Relaxed structures: RbCl

The crystal structure of RbCl was changed from rocksalt to P63/mmc or R3m. The composition was held, and the atoms and the lattice relaxed within each structure's symmetry.

RbCl (Fm-3m), relaxed in BLYP (SIESTA):
{"group": "Fm-3m", "cell": {"a": 6.826}, "sites": [["Cl", "4b", 0, 0, 0.5], ["Rb", "4a", 0, 0, 0]]}

RbCl (P63/mmc), relaxed in r2SCAN (VASP):
{"group": "P6_3/mmc", "cell": {"a": 4.539, "c": 8.062}, "sites": [["Cl", "2a", 0, 0, 0], ["Rb", "2c", "1/3", "2/3", 0.25]]}

RbCl (P63/mmc), relaxed in PBEsol (VASP):
{"group": "P6_3/mmc", "cell": {"a": 4.502, "c": 7.939}, "sites": [["Cl", "2a", 0, 0, 0], ["Rb", "2c", "1/3", "2/3", 0.25]]}

RbCl (P63/mmc), relaxed in LDA (Quantum ESPRESSO):
{"group": "P6_3/mmc", "cell": {"a": 4.376, "c": 7.758}, "sites": [["Cl", "2a", 0, 0, 0], ["Rb", "2c", "1/3", "2/3", 0.25]]}

RbCl (P63/mmc), relaxed in BLYP (SIESTA):
{"group": "P6_3/mmc", "cell": {"a": 4.711, "c": 8.26}, "sites": [["Cl", "2a", 0, 0, 0], ["Rb", "2c", "1/3", "2/3", 0.25]]}

RbCl (R3m), relaxed in LDA (Quantum ESPRESSO):
{"group": "R3m", "cell": {"a": 4.391, "c": 23.196}, "sites": [["Cl", "3a", 0, 0, 0.4147], ["Cl", "3a", 0, 0, 0.5825], ["Rb", "3a", 0, 0, 0.8313], ["Rb", "3a", 0, 0, 0.9992]]}

RbCl (R3m), relaxed in BLYP (SIESTA):
{"group": "R3m", "cell": {"a": 4.714, "c": 24.748}, "sites": [["Cl", "3a", 0, 0, 0.4172], ["Cl", "3a", 0, 0, 0.5856], ["Rb", "3a", 0, 0, 0.0004], ["Rb", "3a", 0, 0, 0.1691]]}
